Relaxed structures: BaCaS2

Biaxial strain was applied to BaCaS2 in the (0001) plane. Positive strain is tensile. Indices refer to the conventional cell of the ordered crystal (R-3m). The atoms and the rest of the lattice relaxed, so that the only stress is the imposed one.

BaCaS2 (R-3m), relaxed in HSE06 (our DFT code):
{"group": "R-3m", "cell": {"a": 4.272, "c": 21.077}, "sites": [["Ba", "3a", 0, 0, 0], ["Ca", "3b", 0, 0, 0.5], ["S", "6c", 0, 0, 0.2413]]}

BaCaS2 (R-3m), relaxed in WC (Quantum ESPRESSO):
{"group": "R-3m", "cell": {"a": 4.229, "c": 20.871}, "sites": [["Ba", "3a", 0, 0, 0], ["Ca", "3b", 0, 0, 0.5], ["S", "6c", 0, 0, 0.2408]]}

BaCaS2 (R-3m), relaxed in LAK (VASP):
{"group": "R-3m", "cell": {"a": 4.307, "c": 21.267}, "sites": [["Ba", "3a", 0, 0, 0], ["Ca", "3b", 0, 0, 0.5], ["S", "6c", 0, 0, 0.2407]]}

BaCaS2 (R-3m), -0.8% biaxial strain in the (0001) plane, relaxed in HSE06 (our DFT code):
{"group": "R-3m", "cell": {"a": 4.238, "c": 21.204}, "sites": [["Ba", "3a", 0, 0, 0], ["Ca", "3b", 0, 0, 0.5], ["S", "6c", 0, 0, 0.2413]]}

BaCaS2 (R-3m), -0.8% biaxial strain in the (0001) plane, relaxed in PBEsol (VASP):
{"group": "R-3m", "cell": {"a": 4.19, "c": 20.981}, "sites": [["Ba", "3a", 0, 0, 0], ["Ca", "3b", 0, 0, 0.5], ["S", "6c", 0, 0, 0.2411]]}

BaCaS2 (R-3m), -0.8% biaxial strain in the (0001) plane, relaxed in r2SCAN (our DFT code):
{"group": "R-3m", "cell": {"a": 4.24, "c": 21.257}, "sites": [["Ba", "3a", 0, 0, 0], ["Ca", "3b", 0, 0, 0.5], ["S", "6c", 0, 0, 0.2409]]}

BaCaS2 (R-3m), -0.8% biaxial strain in the (0001) plane, relaxed in LAK (VASP):
{"group": "R-3m", "cell": {"a": 4.272, "c": 21.398}, "sites": [["Ba", "3a", 0, 0, 0], ["Ca", "3b", 0, 0, 0.5], ["S", "6c", 0, 0, 0.2407]]}

BaCaS2 (R-3m), -0.8% biaxial strain in the (0001) plane, relaxed in WC (SIESTA):
{"group": "R-3m", "cell": {"a": 4.206, "c": 21.023}, "sites": [["Ba", "3a", 0, 0, 0], ["Ca", "3b", 0, 0, 0.5], ["S", "6c", 0, 0, 0.2409]]}

BaCaS2 (R-3m), +0.8% biaxial strain in the (0001) plane, relaxed in HSE06 (our DFT code):
{"group": "R-3m", "cell": {"a": 4.307, "c": 20.948}, "sites": [["Ba", "3a", 0, 0, 0], ["Ca", "3b", 0, 0, 0.5], ["S", "6c", 0, 0, 0.2413]]}

BaCaS2 (R-3m), +0.8% biaxial strain in the (0001) plane, relaxed in PBEsol (VASP):
{"group": "R-3m", "cell": {"a": 4.257, "c": 20.703}, "sites": [["Ba", "3a", 0, 0, 0], ["Ca", "3b", 0, 0, 0.5], ["S", "6c", 0, 0, 0.2411]]}

BaCaS2 (R-3m), +0.8% biaxial strain in the (0001) plane, relaxed in r2SCAN (our DFT code):
{"group": "R-3m", "cell": {"a": 4.309, "c": 20.996}, "sites": [["Ba", "3a", 0, 0, 0], ["Ca", "3b", 0, 0, 0.5], ["S", "6c", 0, 0, 0.2409]]}

BaCaS2 (R-3m), +0.8% biaxial strain in the (0001) plane, relaxed in LAK (VASP):
{"group": "R-3m", "cell": {"a": 4.341, "c": 21.132}, "sites": [["Ba", "3a", 0, 0, 0], ["Ca", "3b", 0, 0, 0.5], ["S", "6c", 0, 0, 0.2408]]}

BaCaS2 (R-3m), +0.8% biaxial strain in the (0001) plane, relaxed in WC (SIESTA):
{"group": "R-3m", "cell": {"a": 4.274, "c": 20.747}, "sites": [["Ba", "3a", 0, 0, 0], ["Ca", "3b", 0, 0, 0.5], ["S", "6c", 0, 0, 0.241]]}

BaCaS2 (R-3m), +1.6% biaxial strain in the (0001) plane, relaxed in HSE06 (our DFT code):
{"group": "R-3m", "cell": {"a": 4.341, "c": 20.818}, "sites": [["Ba", "3a", 0, 0, 0], ["Ca", "3b", 0, 0, 0.5], ["S", "6c", 0, 0, 0.2414]]}

BaCaS2 (R-3m), +1.6% biaxial strain in the (0001) plane, relaxed in PBEsol (VASP):
{"group": "R-3m", "cell": {"a": 4.291, "c": 20.561}, "sites": [["Ba", "3a", 0, 0, 0], ["Ca", "3b", 0, 0, 0.5], ["S", "6c", 0, 0, 0.2412]]}

BaCaS2 (R-3m), +1.6% biaxial strain in the (0001) plane, relaxed in r2SCAN (our DFT code):
{"group": "R-3m", "cell": {"a": 4.343, "c": 20.864}, "sites": [["Ba", "3a", 0, 0, 0], ["Ca", "3b", 0, 0, 0.5], ["S", "6c", 0, 0, 0.241]]}

BaCaS2 (R-3m), +1.6% biaxial strain in the (0001) plane, relaxed in WC (Quantum ESPRESSO):
{"group": "R-3m", "cell": {"a": 4.296, "c": 20.588}, "sites": [["Ba", "3a", 0, 0, 0], ["Ca", "3b", 0, 0, 0.5], ["S", "6c", 0, 0, 0.2408]]}

BaCaS2 (R-3m), +1.6% biaxial strain in the (0001) plane, relaxed in LAK (VASP):
{"group": "R-3m", "cell": {"a": 4.376, "c": 20.996}, "sites": [["Ba", "3a", 0, 0, 0], ["Ca", "3b", 0, 0, 0.5], ["S", "6c", 0, 0, 0.2408]]}

BaCaS2 (R-3m), +1.6% biaxial strain in the (0001) plane, other dimensions held, relaxed in HSE06 (our DFT code):
{"group": "R-3m", "cell": {"a": 4.341, "c": 21.077}, "sites": [["Ba", "3a", 0, 0, 0], ["Ca", "3b", 0, 0, 0.5], ["S", "6c", 0, 0, 0.2415]]}

BaCaS2 (R-3m), +1.6% biaxial strain in the (0001) plane, other dimensions held, relaxed in PBEsol (VASP):
{"group": "R-3m", "cell": {"a": 4.291, "c": 20.843}, "sites": [["Ba", "3a", 0, 0, 0], ["Ca", "3b", 0, 0, 0.5], ["S", "6c", 0, 0, 0.2413]]}

BaCaS2 (R-3m), +1.6% biaxial strain in the (0001) plane, other dimensions held, relaxed in r2SCAN (our DFT code):
{"group": "R-3m", "cell": {"a": 4.343, "c": 21.127}, "sites": [["Ba", "3a", 0, 0, 0], ["Ca", "3b", 0, 0, 0.5], ["S", "6c", 0, 0, 0.2411]]}

BaCaS2 (R-3m), +1.6% biaxial strain in the (0001) plane, other dimensions held, relaxed in LAK (VASP):
{"group": "R-3m", "cell": {"a": 4.376, "c": 21.266}, "sites": [["Ba", "3a", 0, 0, 0], ["Ca", "3b", 0, 0, 0.5], ["S", "6c", 0, 0, 0.241]]}

BaCaS2 (R-3m), +1.6% biaxial strain in the (0001) plane, other dimensions held, relaxed in WC (SIESTA):
{"group": "R-3m", "cell": {"a": 4.307, "c": 20.886}, "sites": [["Ba", "3a", 0, 0, 0], ["Ca", "3b", 0, 0, 0.5], ["S", "6c", 0, 0, 0.2412]]}
